Relaxed structures: Ti12Si12C23As

A second As atom was put on C sites at different distances from the first, in As-doped TiSiC2. All runs used one cell of 48 atoms, in which the atoms and the lattice relaxed.

Ti12Si12C23As (P3m1), spin-polarized, relaxed in PBEsol:
{"group": "P3m1", "cell": {"a": 6.385, "c": 16.119}, "sites": [["As", "1a", 0, 0, 0.0578], ["C", "1a", 0, 0, 0.6984], ["C", "1b", "1/3", "2/3", 0.3709], ["C", "1b", "1/3", "2/3", 0.8766], ["C", "1c", "2/3", "1/3", 0.2115], ["C", "1c", "2/3", "1/3", 0.544], ["C", "3d", 0.0008, 0.5004, 0.6971], ["C", "3d", 0.001, 0.5005, 0.0549], ["C", "3d", 0.1657, 0.3315, 0.5439], ["C", "3d", 0.17, 0.3399, 0.2158], ["C", "3d", 0.3339, 0.1669, 0.3671], ["C", "3d", 0.3369, 0.1685, 0.8693], ["Si", "1a", 0, 0, 0.1973], ["Si", "1c", "2/3", "1/3", 0.3313], ["Si", "1c", "2/3", "1/3", 0.6626], ["Si", "3d", 0.1661, 0.3321, 0.6625], ["Si", "3d", 0.1686, 0.3372, 0.3352], ["Si", "3d", 0.5008, 0.0015, 0.1731], ["Ti", "1a", 0, 0, 0.8286], ["Ti", "1b", "1/3", "2/3", 0.0038], ["Ti", "1b", "1/3", "2/3", 0.4984], ["Ti", "3d", 0.004, 0.502, 0.8259], ["Ti", "3d", 0.3337, 0.1669, 0.4961], ["Ti", "3d", 0.3747, 0.1874, 0.9937]]}

Ti6Si6C11As (Cm), close pair, relaxed in PBEsol:
{"group": "Cm", "cell": {"a": 11.177, "b": 6.471, "c": 16.175, "beta": 90.65}, "sites": [["As", "2a", 0.1653, 0.5, 0.7822], ["As", "2a", 0.3237, 0.5, 0.9455], ["C", "2a", 0.0013, 0, 0.6325], ["C", "2a", 0.1661, 0, 0.4544], ["C", "2a", 0.1688, 0.5, 0.4568], ["C", "2a", 0.1692, 0, 0.7902], ["C", "2a", 0.3317, 0.5, 0.3012], ["C", "2a", 0.3322, 0, 0.3029], ["C", "2a", 0.3347, 0, 0.947], ["C", "2a", 0.497, 0, 0.1263], ["C", "2a", 0.4979, 0, 0.6242], ["C", "2a", 0.4991, 0.5, 0.1329], ["C", "4b", 0.0785, 0.2487, 0.951], ["C", "4b", 0.082, 0.2511, 0.3027], ["C", "4b", 0.2472, 0.2476, 0.1321], ["C", "4b", 0.2532, 0.2432, 0.629], ["C", "4b", 0.4174, 0.253, 0.4545], ["C", "4b", 0.4236, 0.2418, 0.7843], ["Si", "2a", 0.1655, 0, 0.3361], ["Si", "2a", 0.1667, 0.5, 0.3361], ["Si", "2a", 0.1675, 0, 0.6682], ["Si", "2a", 0.168, 0.5, 0.6409], ["Si", "2a", 0.3359, 0, 0.8304], ["Si", "2a", 0.3613, 0.5, 0.809], ["Si", "4b", 0.0771, 0.2189, 0.8373], ["Si", "4b", 0.4155, 0.2516, 0.3359], ["Si", "4b", 0.4202, 0.247, 0.6635], ["Ti", "2a", 0.0011, 0, 0.5018], ["Ti", "2a", 0.0154, 0, 0.0094], ["Ti", "2a", 0.331, 0.5, 0.1703], ["Ti", "2a", 0.3328, 0, 0.1744], ["Ti", "2a", 0.4981, 0, 0.9988], ["Ti", "2a", 0.4996, 0, 0.4971], ["Ti", "4b", 0.0808, 0.2533, 0.174], ["Ti", "4b", 0.2376, 0.213, 0.0089], ["Ti", "4b", 0.2521, 0.2466, 0.4998]]}

Ti6Si6C11As (P3m1), middle pair, relaxed in PBEsol:
{"group": "P3m1", "cell": {"a": 6.463, "c": 16.179}, "sites": [["As", "1a", 0, 0, 0.0533], ["As", "1c", "2/3", "1/3", 0.2139], ["C", "1a", 0, 0, 0.699], ["C", "1b", "1/3", "2/3", 0.3712], ["C", "1b", "1/3", "2/3", 0.8721], ["C", "1c", "2/3", "1/3", 0.5437], ["C", "3d", 0.0067, 0.5034, 0.05], ["C", "3d", 0.167, 0.3339, 0.5457], ["C", "3d", 0.1698, 0.3395, 0.2153], ["C", "3d", 0.3261, 0.163, 0.3716], ["C", "3d", 0.3361, 0.168, 0.868], ["C", "3d", 0.5001, 0.0001, 0.6974], ["Si", "1a", 0, 0, 0.1924], ["Si", "1c", "2/3", "1/3", 0.3556], ["Si", "1c", "2/3", "1/3", 0.6637], ["Si", "3d", 0.0422, 0.5211, 0.1645], ["Si", "3d", 0.1663, 0.3326, 0.6641], ["Si", "3d", 0.1689, 0.3379, 0.3359], ["Ti", "1a", 0, 0, 0.8295], ["Ti", "1b", "1/3", "2/3", 0.5003], ["Ti", "1b", "1/3", "2/3", 0.9987], ["Ti", "3d", 0.0025, 0.5012, 0.826], ["Ti", "3d", 0.3301, 0.1651, 0.5004], ["Ti", "3d", 0.3776, 0.1888, 0.9916]]}

Ti6Si6C11As (Cm), far pair, relaxed in PBEsol:
{"group": "Cm", "cell": {"a": 11.179, "b": 6.449, "c": 16.214, "beta": 90.05}, "sites": [["As", "2a", 0.1669, 0, 0.9471], ["As", "2a", 0.4995, 0.5, 0.6113], ["C", "2a", 0.001, 0.5, 0.6329], ["C", "2a", 0.166, 0.5, 0.2976], ["C", "2a", 0.1661, 0.5, 0.9494], ["C", "2a", 0.1672, 0, 0.3021], ["C", "2a", 0.3218, 0.5, 0.4514], ["C", "2a", 0.3323, 0, 0.4582], ["C", "2a", 0.3333, 0.5, 0.7934], ["C", "2a", 0.3367, 0, 0.7874], ["C", "2a", 0.497, 0.5, 0.1322], ["C", "2a", 0.4975, 0, 0.1248], ["C", "4b", 0.0824, 0.2545, 0.7889], ["C", "4b", 0.089, 0.265, 0.4515], ["C", "4b", 0.2501, 0.2519, 0.6367], ["C", "4b", 0.2503, 0.2511, 0.131], ["C", "4b", 0.4166, 0.2497, 0.3039], ["C", "4b", 0.4184, 0.2482, 0.9475], ["Si", "2a", 0.1677, 0, 0.8083], ["Si", "2a", 0.1677, 0.5, 0.8337], ["Si", "2a", 0.3173, 0.5, 0.6766], ["Si", "2a", 0.3287, 0.5, 0.3329], ["Si", "2a", 0.3327, 0, 0.3389], ["Si", "2a", 0.3356, 0, 0.669], ["Si", "4b", 0.0858, 0.2549, 0.3328], ["Si", "4b", 0.0912, 0.2776, 0.6726], ["Si", "4b", 0.4165, 0.2501, 0.8309], ["Ti", "2a", 0, 0.5, 0.9978], ["Ti", "2a", 0.0003, 0.5, 0.5025], ["Ti", "2a", 0.1637, 0.5, 0.1694], ["Ti", "2a", 0.1658, 0, 0.1701], ["Ti", "2a", 0.4785, 0.5, 0.0081], ["Ti", "2a", 0.4994, 0.5, 0.4557], ["Ti", "4b", 0.2495, 0.2511, 0.5045], ["Ti", "4b", 0.2624, 0.282, 0.0077], ["Ti", "4b", 0.4164, 0.2467, 0.1739]]}
